Relaxed structures: TiSi2

Superlattices of TiSi2 and ZrSi2 were built with (001) interfaces. Each has n planes of Ti and then n of Zr, and n was varied. Each stands free: its atoms and lattice relaxed, so the two kinds of layer share one in-plane lattice. The two pure crystals are given unstrained, in the same structure.

ZrTiSi4 (Amm2), 1 + 1 superlattice, relaxed in r2SCAN (VASP):
{"group": "Amm2", "cell": {"a": 3.613, "b": 3.605, "c": 14.272}, "sites": [["Si", "2a", 0, 0, 0.4546], ["Si", "2a", 0, 0, 0.7427], ["Si", "2b", 0.5, 0, 0.2429], ["Si", "2b", 0.5, 0, 0.5634], ["Ti", "2a", 0, 0, 0.1033], ["Zr", "2b", 0.5, 0, 0.8933]]}

ZrTiSi4 (Amm2), 1 + 1 superlattice, relaxed in PBEsol (Quantum ESPRESSO):
{"group": "Amm2", "cell": {"a": 3.606, "b": 3.592, "c": 14.005}, "sites": [["Si", "2a", 0, 0, 0.4349], ["Si", "2a", 0, 0, 0.757], ["Si", "2b", 0.5, 0, 0.2568], ["Si", "2b", 0.5, 0, 0.548], ["Ti", "2b", 0.5, 0, 0.8978], ["Zr", "2a", 0, 0, 0.1055]]}

ZrTiSi4 (C2/m), 2 + 2 superlattice, relaxed in r2SCAN (VASP):
{"group": "C2/m", "cell": {"a": 14.249, "b": 3.616, "c": 7.234, "beta": 90.1}, "sites": [["Si", "4i", 0.0545, 0.5, 0.3664], ["Si", "4i", 0.0563, 0.5, 0.8832], ["Si", "4i", 0.247, 0.5, 0.1216], ["Si", "4i", 0.2475, 0, 0.3701], ["Ti", "4i", 0.1058, 0, 0.1235], ["Zr", "4i", 0.1041, 0, 0.6263]]}

ZrTiSi4 (C2/m), 2 + 2 superlattice, relaxed in PBEsol (Quantum ESPRESSO):
{"group": "C2/m", "cell": {"a": 13.974, "b": 3.603, "c": 7.218, "beta": 90.09}, "sites": [["Si", "4i", 0.0571, 0.5, 0.3661], ["Si", "4i", 0.0586, 0.5, 0.8834], ["Si", "4i", 0.2471, 0.5, 0.1214], ["Si", "4i", 0.2473, 0, 0.37], ["Ti", "4i", 0.1046, 0, 0.123], ["Zr", "4i", 0.103, 0, 0.6267]]}
